TaTiSi2 (Pmmm)

TaTiSi2 was modelled from ZrTiSi2 (Pmm2; itself made from TiSi by substitution) by replacing Zr by Ta.

The geometry is from PBEsol (420 eV cutoff) under symmetry constraints. Values from the machine-learned potential PET-OMat-S and r2SCAN follow a separate relaxation.

Computing times, on virtual CPUs of a shared Intel Xeon (Granite Rapids) server
Method | k-points | One run
PBEsol | 9×9×8 | 28 s on 1 CPU
r2SCAN | 9×9×8 | 1.7 min on 1 CPU
PET-OMat-S | n/a | under 1 s on 1 CPU
One run is the wall time to compute the 4-atom cell from scratch, at fixed geometry with those k-points, plus any analysis of its bands, orbitals and charges, which differs between methods.

A machine-learned potential finds that this structure, once disturbed, distorts and gains at least 36 meV per atom. The density of states is a broadened average over interpolated bands, and can be 20% or more from the value at the Fermi level itself. The Fermi velocity is from interpolated bands, which at times puts it 10 to 20% too low.

{"space_group": "Pmmm (No. 47)", "abc_angstrom": [3.545, 3.751, 4.455], "angles": [90, 90, 90], "sites": [["Si", "1g", 0, 0.5, 0.5], ["Si", "1f", 0.5, 0.5, 0], ["Ti", "1d", 0.5, 0, 0.5], ["Ta", "1a", 0, 0, 0]]}

At 0 K, PBEsol finds it unstable, with imaginary vibration at the zone centre (down to 51i cm⁻¹).

Property | PBEsol | PET-OMat-S | r2SCAN
Formation energy (eV/atom) | −0.466 | −0.379 | −0.385
Volume per atom (Å³) | 14.81 | 15.30 | 15.02
Bulk modulus (GPa) | n/a | 155 | n/a
Density of states at E_F (states/eV per atom) | 0.55 | n/a | 0.49
Highest phonon at Γ (cm⁻¹) | 399 | 389 | n/a
Mean Fermi velocity (10⁵ m/s) | 5.0 | n/a | 5.5

It has no band gap in PBEsol, and the states at the Fermi level are mainly Ti d and Ta d.